Y4Co7Ge6 (Im-3m)

The starting structure is that of Dy4Ir7Ge6 (Im-3m), with Ir replaced by Co, and Dy replaced by Y.

VASP relaxed the atoms and the lattice in PBE, with PBE PAW potentials (Co, Ge_d, Y_sv), a 520 eV cutoff, Gaussian smearing of 0.1 eV and 5×5×5 k-points along the computed cell's own vectors. The spins are collinear and spin–orbit coupling is left out, so no moment has an orbital part. An atom's moment is the part within a sphere round it, so the atoms' moments needn't add up to the cell's.

Computing times, on virtual CPUs of a shared server
Method | k-points | Work | Runs | Total CPU time
PBE (VASP) | 5×5×5 | 1 cell of 17 atoms, relaxed | 4 | 2.3 h
A total includes any relaxation, mostly from another method's geometry, and further runs for band edges, spin states, other properties or references, whose cells and meshes can differ.

The PBE formation energy is against the pure elements, each relaxed by the same method, and has no fitted corrections. In a test on known compounds, such values lay typically 0.05 eV per atom from measured enthalpies, and over 0.18 in one case of ten. It doesn't show whether the crystal is stable against other compounds.

Net spin moment of the 17-atom cell: PBE gives 0.00 μB
Formation energy: PBE gives −0.553 eV/atom
Volume: PBE gives 15.79 Å³ per atom

In PBE the state given has no atom with a moment of 0.1 μB or more, and no gap or one of under 0.1 eV. Its spins started with sizes of 2.5 μB on Co. The crystal was first relaxed from a start with parallel spins, and two other patterns of signs were then tried at that geometry. Both ended with much the same moments as the first. An order that wasn't tried may lie lower. The relaxation kept the symmetry of the atoms and their starting spins. Any distortions of under 0.02 Å were then averaged out.

The crystal is cubic, Im-3m (No. 229), with a = 8.127 Å. These and the sites are of the conventional cell, and the computed one has 17 atoms.

Element | Site | Position | Spin moment in PBE (μB)
Co | 12d | 0, 1/4, 1/2 | 0.00
Co | 2a | 0, 0, 0 | 0.00
Ge | 12e | 0, 0, 0.3277 | 0.00
Y | 8c | 1/4, 1/4, 1/4 | 0.00